Relaxed structures: Bi4Se3Te3

In Bi4Se3Te3, one Bi atom in 12 (site 3 of 4) was replaced by Si, Ge or Sb. All runs used one cell of 30 atoms, in which the atoms and the lattice relaxed.

Bi4Se3Te3 (Cm), relaxed in rVV10:
{"group": "Cm", "cell": {"a": 7.545, "b": 4.355, "c": 20.207, "beta": 97.23}, "sites": [["Bi", "2a", 0.1953, 0, 0.5872], ["Bi", "2a", 0.1999, 0.5, 0.0995], ["Bi", "2a", 0.2993, 0.5, 0.3979], ["Bi", "2a", 0.3039, 0, 0.9105], ["Se", "2a", 0.0014, 0, 0.004], ["Se", "2a", 0.1069, 0, 0.3221], ["Se", "2a", 0.4972, 0, 0.4922], ["Te", "2a", 0.1066, 0.5, 0.8205], ["Te", "2a", 0.3925, 0.5, 0.6772], ["Te", "2a", 0.3968, 0, 0.189]]}

Si substituting for Bi (site 3 of 4) in Bi4Se3Te3 (Cm), 1 in 12, spin-polarized, relaxed in rVV10:
30
Lattice="6.476 -3.7376 0.0015 -0.0011 -7.4772 -0.0015 -2.1659 -1.2505 -20.0787" pbc="T T T"
Se -2.147 -8.716 -19.954
Se 2.123 -8.712 -19.947
Se -0.009 -5.02 -19.947
Bi 4.31 -7.481 -18.143
Bi 2.151 -3.742 -18.143
Si -0.003 -7.478 -17.789
Te 4.473 -10.067 -16.393
Te 1.986 -6.33 -16.383
Te -0.007 -2.307 -16.393
Se 2.182 -8.74 -13.665
Se -0.003 -4.955 -13.665
Se 4.289 -5 -13.665
Bi -0.005 -7.479 -12.127
Bi 4.313 -7.479 -12.109
Bi 2.155 -3.74 -12.109
Se 4.33 -9.979 -10.216
Se 2.142 -6.24 -10.214
Se -0.003 -2.475 -10.216
Bi 2.159 -8.725 -8.282
Bi -0.001 -4.983 -8.282
Bi 4.316 -4.985 -8.284
Te -0.001 -7.477 -6.469
Te 4.312 -7.478 -6.461
Te 2.155 -3.741 -6.461
Te 4.314 -9.971 -3.583
Te 2.156 -6.232 -3.581
Te -0.003 -2.493 -3.583
Bi 2.153 -8.741 -1.747
Bi -0.018 -4.979 -1.747
Bi 4.328 -4.978 -1.741

Ge substituting for Bi (site 3 of 4) in Bi4Se3Te3 (Cm), 1 in 12, spin-polarized, relaxed in rVV10:
30
Lattice="6.4805 -3.7406 0.0048 -0.0008 -7.4825 -0.0048 -2.1826 -1.2601 -20.0705" pbc="T T T"
Se -2.163 -8.731 -19.966
Se 2.114 -8.733 -19.96
Se -0.027 -5.026 -19.96
Bi 4.292 -7.499 -18.078
Bi 2.131 -3.757 -18.078
Ge -0.031 -7.5 -17.926
Te 4.399 -10.055 -16.346
Te 2.019 -6.316 -16.341
Te -0.029 -2.387 -16.346
Se 2.171 -8.742 -13.662
Se -0.005 -4.973 -13.662
Se 4.3 -5 -13.657
Bi -0.01 -7.488 -12.114
Bi 4.312 -7.488 -12.105
Bi 2.151 -3.745 -12.105
Se 4.32 -9.986 -10.211
Se 2.146 -6.243 -10.209
Se -0.008 -2.489 -10.211
Bi 2.153 -8.734 -8.276
Bi -0.007 -4.991 -8.276
Bi 4.312 -4.993 -8.274
Te -0.009 -7.487 -6.463
Te 4.308 -7.488 -6.455
Te 2.149 -3.749 -6.455
Te 4.321 -9.977 -3.595
Te 2.163 -6.233 -3.592
Te 0 -2.492 -3.595
Bi 2.157 -8.742 -1.753
Bi -0.013 -4.984 -1.753
Bi 4.329 -4.983 -1.742

Sb substituting for Bi (site 3 of 4) in Bi4Se3Te3 (Cm), 1 in 12, relaxed in rVV10:
30
Lattice="6.5236 -3.7655 0.0017 -0.0007 -7.5324 -0.0017 -2.1824 -1.26 -20.0207" pbc="T T T"
Se 2.169 -8.794 -19.92
Se -0.008 -5.022 -19.92
Se 4.336 -5.029 -19.92
Bi 4.342 -7.536 -18.055
Bi 2.168 -3.77 -18.055
Sb -0.007 -7.536 -17.975
Te 4.389 -10.075 -16.259
Te 2.117 -6.31 -16.257
Te -0.008 -2.459 -16.259
Se 2.181 -8.796 -13.588
Se -0.004 -5.011 -13.588
Se 4.334 -5.029 -13.586
Bi -0.005 -7.535 -12.07
Bi 4.343 -7.535 -12.059
Bi 2.169 -3.769 -12.059
Se 4.353 -10.048 -10.173
Se 2.164 -6.282 -10.173
Se -0.003 -2.504 -10.173
Bi 2.174 -8.789 -8.264
Bi -0.001 -5.021 -8.264
Bi 4.349 -5.021 -8.262
Te -0.002 -7.533 -6.46
Te 4.345 -7.533 -6.456
Te 2.172 -3.768 -6.456
Te 4.347 -10.044 -3.586
Te 2.172 -6.278 -3.586
Te -0.001 -2.511 -3.586
Bi 2.17 -8.795 -1.778
Bi -0.009 -5.021 -1.778
Bi 4.35 -5.021 -1.776
